Relaxed structures from a DFT study of interstitial Ni in BN (F-43m)

They can include metastable forms and reference structures, such as a clean host or a free molecule. Learned potentials proposed many of the starting structures, and made any amorphous part.

A periodic cell (B64N64Ni), relaxed in r2SCAN with forces of up to 0.27 eV/Å left:
129
Lattice="-7.2194 0 7.2194 0 7.2194 7.2194 -7.2194 7.2194 0" pbc="T T T"
B -5.425 3.615 1.813
B -1.803 3.605 1.802
N -6.226 6.473 2.631
N -2.707 2.706 2.7
N -4.482 4.517 2.683
N -8.125 8.136 2.69
Ni -7.062 5.149 3.536
B -5.259 5.536 3.491
B -5.382 1.772 3.617
B -1.806 1.807 3.605
B -3.598 3.603 3.613
B -7.208 7.299 3.601
B -7.065 3.375 3.809
N -4.474 2.675 4.519
N -2.702 4.507 4.504
N -4.487 6.328 4.509
N -8.17 6.379 4.525
N -9.923 8.121 4.505
N -6.306 8.138 4.512
N -8.117 9.924 4.503
N -6.278 4.28 4.775
B -7.209 1.766 5.448
B -3.602 5.404 5.412
B -12.622 7.208 5.415
B -9.03 7.228 5.419
B -5.415 7.215 5.407
B -10.805 9.007 5.413
B -7.215 9.026 5.415
B -9.019 10.822 5.409
B -5.326 3.532 5.502
B -7.203 5.353 5.52
N -8.141 4.491 6.346
N -4.477 4.497 6.336
N -9.921 6.309 6.311
N -6.307 6.305 6.321
N -2.713 6.318 6.299
N -11.715 8.108 6.312
N -8.113 8.12 6.314
N -4.516 8.119 6.308
N -9.912 9.915 6.31
N -6.314 9.924 6.306
N -8.122 11.728 6.304
N -6.295 2.65 6.365
B -7.211 3.583 7.234
B -9.028 5.407 7.223
B -5.401 5.402 7.221
B -1.826 5.414 7.19
B -10.813 7.211 7.207
B -7.215 7.216 7.218
B -3.615 7.22 7.209
B -12.619 9.005 7.231
B -9.011 9.015 7.214
B -5.417 9.024 7.216
B -10.819 10.823 7.215
B -7.222 10.814 7.202
B -3.612 10.828 7.216
N -8.122 2.699 8.12
N -9.922 4.507 8.114
N -6.31 4.502 8.117
N -11.711 6.317 8.097
N -8.115 6.31 8.116
N -4.518 6.317 8.109
N -13.525 8.13 8.101
N -9.913 8.114 8.113
N -6.315 8.117 8.116
N -2.715 8.13 8.108
N -11.718 9.918 8.12
N -8.116 9.912 8.107
N -4.52 9.93 8.119
N -9.958 11.724 8.077
N -6.326 11.723 8.091
N -8.14 13.575 8.062
B -7.31 12.61 8.863
B -7.213 1.806 9.013
B -10.805 5.416 8.999
B -7.214 5.408 9.02
B -3.624 5.415 9
B -9.014 7.216 9.017
B -5.414 7.216 9.018
B -1.817 7.234 9.007
B -12.595 7.266 8.971
B -10.812 9.025 9.02
B -7.217 9.014 9.026
B -3.614 9.028 9.019
B -12.624 10.821 9.019
B -9.062 10.804 8.978
N -8.344 11.818 9.7
N -8.118 4.507 9.919
N -9.915 6.316 9.916
N -6.312 6.311 9.92
N -11.702 8.141 9.911
N -8.115 8.114 9.923
N -4.508 8.115 9.919
N -13.53 9.923 9.918
N -9.925 9.914 9.916
N -6.287 9.878 9.941
N -11.728 11.727 9.916
N -9.971 13.572 9.9
B -9.018 5.411 10.823
B -10.807 7.236 10.817
B -7.213 7.212 10.828
B -3.617 7.227 10.82
B -12.618 9.03 10.82
B -9.024 9.011 10.823
B -14.433 10.825 10.823
B -10.825 10.821 10.818
B -12.628 12.629 10.823
B -9.121 12.648 10.764
N -8.118 6.312 11.724
N -9.923 8.119 11.724
N -6.305 8.104 11.736
N -11.726 9.926 11.723
N -13.532 11.727 11.723
N -9.929 11.726 11.713
N -11.726 13.53 11.724
N -8.137 9.868 11.759
B -9.024 7.215 12.626
B -10.83 9.022 12.628
B -12.629 10.826 12.627
B -9.025 10.822 12.631
B -14.435 12.63 12.627
B -10.824 12.63 12.627
N -8.124 8.112 13.533
N -9.932 9.924 13.53
N -11.728 11.728 13.526
N -13.531 13.531 13.528
B -7.216 7.23 14.421
B -9.027 9.024 14.433
B -12.626 12.633 14.426

A periodic cell (B64N64Ni, charge +3, net moment 1 μB), relaxed in HSE06:
129
Lattice="-7.2194 0 7.2194 0 7.2194 7.2194 -7.2194 7.2194 0" pbc="T T T"
B -3.582 3.594 0.017
B -5.434 5.447 0.021
B -3.604 1.813 1.789
B -0.019 1.786 1.777
B -1.809 3.597 1.796
B -3.61 5.415 1.813
B -5.429 7.212 1.796
N -2.713 2.707 2.693
N -4.514 4.511 2.696
N -6.321 6.309 2.693
N -8.128 8.115 2.691
B -5.461 8.948 3.548
B -3.574 0.053 3.575
B -5.417 1.819 3.605
B -1.821 1.798 3.586
B -7.213 3.609 3.607
B -3.616 3.61 3.603
B -0.066 3.561 3.551
B -8.993 5.44 3.581
B -5.417 5.407 3.603
B -1.816 5.408 3.61
B -7.23 7.199 3.587
B -3.614 7.203 3.609
N -4.515 2.707 4.505
N -6.321 4.509 4.505
N -2.712 4.506 4.505
N -8.123 6.315 4.503
N -4.518 6.31 4.505
N -9.924 8.13 4.503
N -6.341 8.092 4.495
N -8.15 9.902 4.497
B -5.786 10.447 5.278
B -5.446 0.043 5.43
B -7.222 1.807 5.419
B -3.617 1.815 5.41
B -8.994 3.581 5.435
B -5.417 3.609 5.409
B -1.829 3.604 5.412
B -7.214 5.407 5.408
B -3.616 5.408 5.409
B -0.047 5.406 5.447
B -8.994 7.25 5.401
B -5.42 7.194 5.41
B -1.809 7.209 5.418
B -7.286 8.956 5.386
B -3.608 8.972 5.44
B -10.678 5.567 5.583
N -6.32 2.707 6.312
N -8.12 4.509 6.317
N -4.516 4.508 6.313
N -6.321 6.309 6.314
N -2.712 6.31 6.311
N -11.735 8.129 6.318
N -8.124 8.119 6.317
N -4.52 8.1 6.321
N -9.935 9.924 6.316
N -8.146 11.721 6.329
N -9.844 6.401 6.358
N -6.371 9.858 6.381
B -5.427 1.807 7.215
B -7.22 3.599 7.214
B -3.619 3.61 7.211
B -8.986 5.414 7.246
B -5.415 5.407 7.208
B -1.814 5.418 7.216
B -7.213 7.211 7.218
B -3.603 7.211 7.211
B -0.013 7.22 7.215
B -10.832 7.258 7.246
B -9.033 9.031 7.22
B -5.406 8.989 7.24
B -1.805 9.011 7.216
B -7.253 10.834 7.242
N -8.129 2.701 8.108
N -9.913 4.52 8.124
N -6.32 4.508 8.118
N -11.725 6.331 8.125
N -8.114 6.317 8.127
N -4.511 6.316 8.117
N -13.544 8.114 8.108
N -9.927 8.129 8.126
N -6.317 8.118 8.122
N -2.711 8.119 8.109
N -11.738 9.926 8.122
N -8.128 9.926 8.124
N -4.514 9.932 8.103
N -9.931 11.73 8.121
N -6.316 11.73 8.104
N -8.125 13.533 8.11
B -5.448 3.583 8.993
B -7.236 5.402 9.002
B -3.567 5.454 8.981
B -9.026 7.216 9.032
B -1.796 7.228 9.003
B -5.401 7.256 8.988
B -10.842 9.004 9.003
B -7.219 9.027 9.031
B -9.003 10.835 9.001
B -5.414 10.832 9.02
B -7.219 12.637 9.013
N -8.129 4.508 9.913
N -9.927 6.314 9.925
N -6.351 6.352 9.888
N -11.737 8.105 9.91
N -8.123 8.119 9.93
N -4.509 8.136 9.909
N -13.554 9.908 9.906
N -9.9 9.89 9.892
N -6.318 9.929 9.918
N -11.736 11.74 9.9
N -8.12 11.731 9.915
N -9.921 13.545 9.915
B -5.382 5.642 10.628
B -10.683 10.763 10.703
B -7.242 7.24 10.844
B -9.006 8.999 10.842
N -8.121 6.306 11.729
N -9.931 8.113 11.729
N -6.327 8.131 11.726
N -11.796 9.808 11.741
N -8.121 9.921 11.728
N -9.874 11.715 11.723
N -11.741 13.628 11.711
N -13.66 11.617 11.795
Ni -11.814 11.7 11.85
N -8.127 8.118 13.526
N -9.936 9.921 13.524
N -13.539 13.53 13.522
N -11.589 11.888 13.641

A periodic cell (B64N64Ni, charge +2, net moment 2 μB), relaxed in HSE06:
129
Lattice="-7.2194 0 7.2194 0 7.2194 7.2194 -7.2194 7.2194 0" pbc="T T T"
B -0.007 0.008 0.009
B -1.798 1.798 0.009
B -3.587 3.588 0.039
B -5.437 5.438 0.039
B -1.798 0.007 1.8
B -3.603 1.807 1.808
B -0.006 1.799 1.8
B -5.413 3.612 1.815
B -1.806 3.604 1.808
B -7.218 5.422 1.808
B -3.611 5.414 1.815
B -5.421 7.218 1.808
N -2.707 2.708 2.707
N -4.512 4.513 2.708
N -6.317 6.318 2.707
N -8.122 8.123 2.706
B -3.589 0.038 3.589
B -5.414 1.815 3.612
B -1.807 1.807 3.605
B -7.21 3.611 3.612
B -3.61 3.611 3.612
B -0.037 3.589 3.59
B -8.987 5.437 3.59
B -5.414 5.415 3.612
B -1.814 5.415 3.612
B -7.217 7.219 3.605
B -3.61 7.211 3.612
B -5.436 8.988 3.589
N -4.512 2.709 4.511
N -6.316 4.513 4.511
N -2.708 4.513 4.511
N -8.114 6.324 4.511
N -4.512 6.317 4.511
N -9.921 8.129 4.511
N -6.322 8.116 4.511
N -8.129 9.921 4.511
B -5.436 0.038 5.437
B -7.218 1.807 5.422
B -3.611 1.814 5.415
B -8.986 3.588 5.439
B -5.414 3.611 5.415
B -1.814 3.611 5.415
B -7.21 5.415 5.415
B -3.61 5.415 5.415
B -0.038 5.438 5.438
B -8.998 7.246 5.409
B -5.413 7.212 5.415
B -1.806 7.219 5.422
B -7.245 9 5.408
B -3.587 8.988 5.438
B -10.692 5.541 5.551
B -5.548 10.703 5.554
N -6.317 2.708 6.316
N -8.113 4.512 6.324
N -4.512 4.513 6.316
N -6.316 6.318 6.316
N -2.707 6.318 6.316
N -11.732 8.129 6.322
N -8.122 8.123 6.316
N -4.511 8.116 6.322
N -9.927 9.928 6.316
N -8.13 11.734 6.323
N -9.878 6.366 6.365
N -6.365 9.879 6.365
B -5.42 1.807 7.219
B -7.217 3.604 7.22
B -3.611 3.611 7.212
B -8.997 5.408 7.247
B -5.413 5.415 7.212
B -1.807 5.422 7.22
B -10.837 7.246 7.246
B -7.216 7.217 7.217
B -3.603 7.219 7.219
B -9.027 9.028 7.217
B -5.407 8.999 7.246
B -7.246 10.838 7.247
N -8.121 2.707 8.122
N -9.92 4.512 8.128
N -6.324 4.512 8.114
N -11.732 6.324 8.128
N -8.122 6.318 8.121
N -4.511 6.325 8.114
N -13.537 8.123 8.122
N -9.927 8.122 8.12
N -6.317 8.123 8.12
N -2.706 8.122 8.122
N -11.732 9.921 8.114
N -8.122 9.928 8.121
N -4.511 9.921 8.129
N -9.92 11.733 8.114
N -6.324 11.733 8.128
N -8.122 13.538 8.122
B -5.436 3.59 8.988
B -7.246 5.409 8.999
B -3.589 5.436 8.988
B -9.028 7.217 9.028
B -5.408 7.248 8.998
B -10.836 8.998 8.998
B -7.216 9.029 9.028
B -8.998 10.837 8.999
N -11.733 11.734 9.833
N -8.129 4.512 9.92
N -9.927 6.317 9.926
N -6.368 6.368 9.876
N -11.732 8.115 9.919
N -8.122 8.123 9.926
N -4.511 8.13 9.919
N -13.538 9.926 9.924
N -9.877 9.878 9.877
N -6.316 9.928 9.926
N -8.115 11.733 9.92
N -9.925 13.538 9.925
B -5.548 5.555 10.696
B -10.697 10.686 10.701
B -7.247 7.248 10.838
B -8.996 8.998 10.838
N -8.129 6.325 11.732
N -9.919 8.115 11.732
N -6.324 8.13 11.732
N -11.726 9.835 11.727
N -8.114 9.921 11.732
N -13.629 11.734 11.733
Ni -11.732 11.733 11.727
N -9.833 11.732 11.735
N -11.735 13.63 11.728
N -8.121 8.122 13.538
N -9.924 9.925 13.538
N -13.538 13.539 13.538
N -11.732 11.731 13.628

A periodic cell (B64N64Ni, charge +1, net moment 1 μB), relaxed in HSE06:
129
Lattice="-7.2194 0 7.2194 0 7.2194 7.2194 -7.2194 7.2194 0" pbc="T T T"
N -6.257 6.418 2.598
N -2.704 2.696 2.695
N -4.467 4.507 2.663
N -8.12 8.123 2.684
B -5.176 5.555 3.452
B -1.804 1.8 3.598
B -3.593 3.596 3.604
Ni -6.902 5.079 3.613
B -7.22 7.286 3.596
N -4.502 2.693 4.503
N -2.696 4.499 4.496
N -8.152 6.344 4.513
N -4.464 6.332 4.498
N -9.924 8.114 4.496
N -6.305 8.119 4.497
N -8.114 9.914 4.494
N -6.243 4.449 4.94
B -3.583 5.394 5.411
B -9.029 7.22 5.412
B -5.407 7.216 5.408
B -10.817 9.007 5.397
B -7.214 9.016 5.402
B -9.016 10.812 5.397
B -5.337 3.53 5.519
B -7.191 5.385 5.604
N -6.306 2.649 6.346
N -4.456 4.496 6.348
N -9.919 6.302 6.301
N -2.697 6.307 6.299
N -11.719 8.105 6.296
N -8.113 8.109 6.301
N -4.503 8.112 6.301
N -9.916 9.909 6.296
N -6.309 9.913 6.294
N -8.115 11.717 6.292
N -8.146 4.487 6.357
N -6.296 6.339 6.36
B -7.213 3.577 7.235
B -9.03 5.401 7.223
B -5.385 5.404 7.237
B -1.807 5.397 7.187
B -10.812 7.208 7.19
B -7.21 7.22 7.223
B -3.601 7.208 7.207
B -12.621 8.997 7.214
B -9.018 9.001 7.189
B -5.408 9.013 7.203
B -10.807 10.811 7.214
B -7.218 10.804 7.181
N -8.119 2.688 8.117
N -9.919 4.498 8.105
N -6.305 4.495 8.114
N -11.708 6.309 8.082
N -8.115 6.305 8.11
N -4.497 6.309 8.118
N -13.524 8.118 8.091
N -9.916 8.105 8.097
N -6.308 8.108 8.105
N -2.703 8.113 8.106
N -11.719 9.908 8.107
N -8.12 9.897 8.081
N -4.509 9.919 8.105
N -9.928 11.713 8.091
N -6.307 11.717 8.075
N -8.124 13.534 8.078
B -12.588 7.257 8.949
B -9.07 10.776 8.946
B -7.223 12.626 8.869
B -7.209 1.798 9.006
B -9.017 3.597 9.016
B -10.79 5.409 8.979
B -7.211 5.401 9.013
B -3.608 5.399 9.007
B -9.014 7.203 9.002
B -5.406 7.207 9.016
B -1.804 7.214 9.006
B -10.821 9.009 9
B -7.218 8.978 8.977
B -3.606 9.015 9.014
B -12.622 10.811 9.011
B -5.411 10.82 8.998
N -8.23 11.667 9.808
N -8.113 4.498 9.911
N -9.911 6.308 9.903
N -6.308 6.303 9.911
N -11.709 8.12 9.9
N -8.118 8.1 9.902
N -4.506 8.113 9.915
N -13.526 9.913 9.91
N -9.932 9.898 9.899
N -6.318 9.873 9.88
N -11.723 11.716 9.909
N -9.932 13.531 9.904
B -7.37 10.579 10.661
B -9.012 5.401 10.812
B -10.792 7.231 10.806
B -7.211 7.201 10.812
B -3.61 7.214 10.818
B -12.619 9.019 10.809
B -9.042 8.98 10.804
B -5.406 9.003 10.824
B -14.43 10.816 10.813
B -10.829 10.809 10.808
B -12.626 12.62 10.813
B -9.098 12.631 10.814
N -8.113 6.303 11.712
N -9.918 8.108 11.714
N -6.31 8.106 11.714
N -11.722 9.913 11.712
N -8.142 9.873 11.714
N -13.528 11.718 11.712
N -9.928 11.715 11.715
N -11.724 13.523 11.713
B -7.211 5.401 12.612
B -9.014 7.204 12.617
B -10.823 9.013 12.619
B -7.204 8.994 12.629
B -12.626 10.816 12.613
B -9.024 10.817 12.625
B -10.825 12.624 12.62
B -12.622 14.426 12.616
N -8.117 8.108 13.517
N -9.921 9.913 13.519
N -11.722 11.718 13.513
N -13.527 13.525 13.512
B -7.207 7.217 14.405
B -9.017 9.012 14.426
B -10.823 10.818 14.422
B -12.613 12.627 14.4

A periodic cell (B64N64Ni), relaxed in HSE06:
129
Lattice="-7.2194 0 7.2194 0 7.2194 7.2194 -7.2194 7.2194 0" pbc="T T T"
B -3.602 3.577 0.034
B -5.413 5.413 0.01
B -1.804 0.002 1.801
B -1.806 3.597 1.818
B -3.612 5.408 1.814
B -5.422 7.209 1.809
B -7.233 9.007 1.814
N -2.714 2.702 2.713
N -4.518 4.508 2.712
N -6.321 6.311 2.713
N -8.127 8.115 2.715
B -3.678 0.096 3.597
B -7.218 3.596 3.624
B -3.617 3.604 3.616
B -0.014 3.603 3.611
B -5.42 5.409 3.617
B -1.813 5.411 3.615
B -7.216 7.222 3.618
B -3.616 7.213 3.614
B -9.033 9.019 3.615
B -5.439 9.002 3.608
B -8.921 5.397 3.673
N -4.522 2.705 4.515
N -6.319 4.506 4.521
N -2.715 4.508 4.515
N -8.092 6.335 4.532
N -4.518 6.313 4.516
N -9.945 8.124 4.516
N -6.323 8.117 4.516
N -8.131 9.923 4.515
B -5.465 0.04 5.439
B -3.623 1.802 5.424
B -5.421 3.6 5.423
B -1.814 3.606 5.418
B -7.205 5.405 5.442
B -3.617 5.41 5.42
B -0.019 5.418 5.43
B -9.028 7.219 5.422
B -5.418 7.217 5.42
B -1.812 7.215 5.424
B -7.224 9.027 5.417
B -3.608 9.013 5.422
B -8.937 3.523 5.493
B -10.621 5.254 5.646
N -6.319 2.695 6.324
N -4.52 4.506 6.319
N -6.317 6.317 6.324
N -2.715 6.312 6.319
N -11.741 8.121 6.327
N -8.127 8.127 6.317
N -4.518 8.121 6.317
N -9.935 9.922 6.316
N -6.317 9.935 6.311
N -8.132 11.729 6.319
N -8.072 4.489 6.372
N -9.896 6.33 6.374
B -7.208 3.595 7.241
B -3.62 3.595 7.214
B -5.426 5.408 7.22
B -10.836 7.218 7.232
B -7.226 7.222 7.221
B -3.616 7.22 7.219
B -12.64 9.008 7.22
B -9.031 9.025 7.222
B -5.42 9.029 7.216
B -1.808 9 7.239
B -7.223 10.832 7.22
B -9.026 12.629 7.219
B -7.226 14.426 7.231
B -8.992 5.403 7.259
N -8.126 2.691 8.135
N -9.921 4.5 8.139
N -6.335 4.502 8.113
N -11.733 6.311 8.129
N -8.124 6.319 8.13
N -4.528 6.318 8.109
N -13.544 8.108 8.129
N -9.933 8.118 8.122
N -6.33 8.131 8.112
N -2.714 8.117 8.124
N -11.746 9.899 8.101
N -8.129 9.931 8.122
N -4.518 9.922 8.127
N -9.926 11.721 8.105
N -6.321 11.73 8.124
N -8.124 13.527 8.123
B -5.468 3.571 8.98
B -7.24 5.411 9.015
B -3.619 5.4 8.951
B -9.033 7.219 9.029
B -5.434 7.232 9.011
B -10.841 9.002 9.008
B -7.231 9.03 9.024
B -3.619 9.031 9.018
B -9.032 10.829 9.029
B -5.421 10.829 9.028
B -7.222 12.629 9.029
N -11.801 11.637 9.776
N -8.13 4.508 9.93
N -9.932 6.314 9.93
N -6.379 6.338 9.885
N -11.74 8.111 9.926
N -8.14 8.129 9.924
N -4.538 8.166 9.891
N -13.561 9.906 9.926
N -9.929 9.902 9.914
N -6.329 9.932 9.925
N -8.116 11.721 9.938
N -9.913 13.577 9.872
B -10.943 10.682 10.71
B -7.252 7.242 10.831
B -9.028 9.017 10.841
B -5.44 9.038 10.83
B -5.578 5.51 10.851
Ni -10.914 12.473 11.111
N -11.958 13.757 11.643
N -8.135 6.319 11.734
N -9.933 8.116 11.735
N -6.362 8.155 11.738
N -11.753 9.898 11.724
N -8.101 9.893 11.746
N -13.566 11.742 11.738
N -9.667 11.689 11.952
B -7.225 9.015 12.641
B -12.625 10.841 12.629
N -8.127 8.107 13.547
N -13.55 13.531 13.55
N -9.918 9.888 13.567
N -11.712 11.701 13.583

A periodic cell (B64N64Ni, charge -1, net moment 1 μB), relaxed in HSE06:
129
Lattice="-7.2194 0 7.2194 0 7.2194 7.2194 -7.2194 7.2194 0" pbc="T T T"
B -3.607 3.594 0.031
B -5.451 5.414 0.039
B -1.811 3.603 1.828
B -3.616 5.409 1.827
B -5.426 7.219 1.822
B -7.229 9.021 1.816
N -2.717 2.699 2.716
N -4.524 4.505 2.714
N -6.326 6.311 2.713
N -8.133 8.114 2.714
B -3.621 3.602 3.614
B -5.426 5.407 3.615
B -1.811 5.412 3.615
B -7.231 7.21 3.617
B -3.614 7.218 3.615
B -9.038 9.015 3.617
B -5.418 9.024 3.617
B -7.224 10.83 3.617
N -4.526 2.703 4.513
N -6.324 4.502 4.511
N -2.717 4.507 4.514
N -8.128 6.293 4.514
N -4.52 6.313 4.513
N -9.953 8.121 4.514
N -6.324 8.117 4.514
N -8.13 9.922 4.514
B -3.628 1.798 5.423
B -8.986 3.559 5.433
B -5.426 3.602 5.418
B -1.812 3.605 5.416
B -7.226 5.4 5.425
B -3.618 5.41 5.416
B -0.008 5.42 5.424
B -9.059 7.195 5.426
B -5.423 7.215 5.417
B -1.81 7.218 5.419
B -7.227 9.019 5.416
B -3.607 9.018 5.424
B -10.679 5.253 5.934
N -6.324 2.703 6.323
N -8.109 4.503 6.331
N -4.52 4.506 6.313
N -6.325 6.312 6.313
N -2.715 6.312 6.314
N -11.749 8.129 6.332
N -8.133 8.113 6.306
N -4.52 8.118 6.313
N -9.936 9.921 6.312
N -6.321 9.925 6.306
N -8.128 11.728 6.314
N -9.896 6.377 6.46
B -5.425 1.805 7.227
B -7.221 3.607 7.226
B -3.618 3.601 7.215
B -5.427 5.41 7.215
B -1.808 5.41 7.215
B -7.233 7.211 7.214
B -3.619 7.219 7.215
B -0.014 7.217 7.226
B -9.034 9.013 7.212
B -5.42 9.025 7.215
B -1.815 9.013 7.226
B -7.22 10.826 7.212
B -9.021 5.4 7.25
B -10.841 7.242 7.259
N -8.13 2.702 8.132
N -6.327 4.508 8.118
N -8.118 6.31 8.134
N -4.527 6.319 8.103
N -13.548 8.119 8.132
N -9.937 8.125 8.131
N -6.332 8.123 8.101
N -2.717 8.119 8.118
N -11.74 9.919 8.116
N -8.122 9.913 8.098
N -4.519 9.911 8.134
N -9.927 11.72 8.101
N -6.333 11.729 8.131
N -8.126 13.532 8.117
N -9.928 4.501 8.168
N -11.748 6.32 8.151
B -5.423 3.607 9.018
B -7.238 5.416 9.014
B -3.617 5.409 8.983
B -9.03 7.214 9.025
B -5.436 7.229 9.002
B -1.815 7.215 9.017
B -10.831 9.005 9.011
B -7.226 9.018 9.012
B -3.625 9.03 9.015
B -9.016 10.808 8.998
B -5.422 10.822 9.025
B -7.213 12.622 9.011
N -8.127 4.509 9.935
N -9.932 6.316 9.934
N -6.376 6.328 9.875
N -11.738 8.118 9.932
N -8.13 8.115 9.914
N -4.536 8.167 9.876
N -13.543 9.925 9.934
N -9.917 9.862 9.866
N -6.323 9.922 9.914
N -11.746 11.72 9.863
N -8.071 11.71 9.866
N -9.928 13.538 9.866
B -5.517 5.489 10.814
B -7.241 7.232 10.822
B -3.695 7.306 10.814
B -9.012 9.004 10.821
B -5.44 9.033 10.822
B -10.761 10.724 10.796
B -7.211 10.805 10.821
B -8.935 12.553 10.796
N -9.64 11.432 11.542
Ni -10.832 12.608 11.486
N -12.014 13.807 11.585
N -8.131 6.318 11.731
N -9.928 8.116 11.731
N -6.372 8.164 11.734
N -11.72 9.919 11.733
N -8.081 9.873 11.733
N -13.55 11.746 11.734
B -5.479 7.271 12.645
B -7.228 9.02 12.631
B -12.623 10.851 12.645
N -8.131 8.117 13.541
N -9.93 9.901 13.55
N -13.557 13.541 13.551
N -11.804 11.688 13.68

A periodic cell (B64N64Ni, charge -2), relaxed in HSE06:
129
Lattice="-7.2194 0 7.2194 0 7.2194 7.2194 -7.2194 7.2194 0" pbc="T T T"
B -1.799 1.806 0.013
B -3.615 3.599 0.017
B -7.209 7.205 0.005
B -3.586 1.816 1.843
B -5.417 3.607 1.819
B -3.625 5.416 1.81
B -5.418 7.205 1.798
N -7.884 7.983 2.471
N -2.749 2.858 2.643
N -4.534 4.543 2.703
N -6.285 6.27 2.707
B -5.414 1.819 3.638
B -7.22 3.603 3.618
B -3.635 3.673 3.597
B -5.417 5.407 3.611
B -7.163 7.201 3.554
B -3.62 7.225 3.612
Ni -9.114 7.88 3.627
B -5.425 9.027 3.605
B -2.084 2.359 3.898
N -4.539 2.769 4.479
N -6.32 4.506 4.519
N -2.712 4.591 4.519
N -8.117 6.251 4.518
N -4.525 6.331 4.517
N -6.326 8.126 4.501
N -8.055 10.081 4.558
N -10.284 7.907 4.868
B -3.244 2.134 5.055
B -7.21 1.803 5.426
B -5.412 3.603 5.418
B -1.787 3.676 5.445
B -7.227 5.401 5.417
B -3.616 5.442 5.424
B -5.431 7.228 5.416
B -1.804 7.224 5.427
B -7.254 9.038 5.393
B -3.617 9.023 5.423
B -5.428 10.819 5.423
B -7.221 12.636 5.431
B -12.644 7.21 5.486
B -9.139 7.197 5.53
N -6.314 2.703 6.317
N -8.123 4.499 6.325
N -4.515 4.523 6.321
N -6.327 6.323 6.319
N -2.712 6.331 6.33
N -8.155 8.126 6.323
N -4.521 8.125 6.324
N -6.329 9.916 6.323
N -9.891 9.991 6.345
N -8.114 11.764 6.34
N -9.951 6.238 6.385
N -11.851 8.01 6.437
B -7.213 3.602 7.217
B -9.039 5.393 7.238
B -5.417 5.42 7.223
B -10.896 7.211 7.229
B -7.237 7.225 7.219
B -3.612 7.227 7.235
B -12.617 8.971 7.206
B -9.05 9.038 7.218
B -5.424 9.024 7.231
B -10.829 10.823 7.22
B -7.229 10.826 7.226
B -9.021 12.626 7.223
B -5.428 12.619 7.236
N -8.116 2.717 8.114
N -9.93 4.516 8.12
N -6.316 4.519 8.121
N -8.129 6.321 8.123
N -4.515 6.323 8.132
N -13.52 8.124 8.106
N -9.943 8.123 8.122
N -6.325 8.121 8.128
N -2.699 8.123 8.127
N -11.73 9.922 8.119
N -8.129 9.923 8.129
N -4.517 9.914 8.136
N -9.932 11.726 8.124
N -6.321 11.707 8.129
N -8.116 13.488 8.087
N -11.743 6.285 8.15
B -9.023 3.642 9.006
B -7.219 5.427 9.025
B -9.038 7.228 9.019
B -5.416 7.224 9.041
B -14.397 9.02 8.986
B -10.839 9.023 9.017
B -7.225 9.027 9.032
B -12.629 10.821 9.019
B -9.031 10.822 9.026
B -10.828 12.621 9.034
B -7.216 12.611 9.024
B -8.963 14.416 8.958
N -8.117 4.541 9.921
N -9.934 6.331 9.924
N -6.319 6.319 9.933
N -11.739 8.12 9.927
N -8.126 8.124 9.931
N -13.529 9.938 9.921
N -9.933 9.92 9.931
N -6.324 9.924 9.934
N -11.74 11.718 9.928
N -8.12 11.706 9.927
N -9.927 13.46 9.914
N -4.526 8.124 9.96
B -7.199 3.643 10.829
B -9.027 5.446 10.834
B -7.213 7.228 10.844
B -9.028 9.024 10.835
B -10.839 10.82 10.834
B -12.652 12.61 10.845
B -9.029 12.591 10.834
B -10.964 14.423 10.96
N -8.119 6.331 11.738
N -9.932 8.124 11.738
N -6.318 8.122 11.748
N -11.74 9.92 11.737
N -8.126 9.92 11.738
N -13.534 11.734 11.735
N -9.939 11.704 11.744
N -11.803 13.455 11.759
B -9.028 10.82 12.645
B -10.852 12.601 12.66
N -8.121 8.12 13.544
N -9.931 9.919 13.545
N -13.563 13.504 13.549
N -11.748 11.702 13.555
